Relaxed structures: FeCr2O4

In FeCr2O4, every Fe atom was replaced by Mn, Co, Ni or Cu. Each began in the structure of FeCr2O4, and the atoms and the lattice relaxed within its symmetry.

MnCr2O4 (Fd-3m), spin-polarized, relaxed in PBEsol:
{"group": "Fd-3m", "origin": 2, "cell": {"a": 8.337}, "sites": [["Cr", "16c", 0, 0, 0], ["Mn", "8b", 0.125, 0.125, 0.625], ["O", "32e", 0.0132, 0.0132, 0.2368]]}

CoCr2O4 (Fd-3m), spin-polarized, relaxed in PBEsol:
{"group": "Fd-3m", "origin": 2, "cell": {"a": 8.232}, "sites": [["Co", "8a", 0.125, 0.125, 0.125], ["Cr", "16d", 0, 0, 0.5], ["O", "32e", 0.011, 0.011, 0.739]]}

NiCr2O4 (Fd-3m), spin-polarized, relaxed in PBEsol:
{"group": "Fd-3m", "origin": 2, "cell": {"a": 8.211}, "sites": [["Cr", "16c", 0, 0, 0], ["Ni", "8b", 0.125, 0.125, 0.625], ["O", "32e", 0.0117, 0.0117, 0.2383]]}

CuCr2O4 (Fd-3m), spin-polarized, relaxed in PBEsol:
{"group": "Fd-3m", "origin": 2, "cell": {"a": 8.243}, "sites": [["Cr", "16c", 0, 0, 0], ["Cu", "8b", 0.125, 0.125, 0.625], ["O", "32e", 0.0134, 0.0134, 0.2366]]}
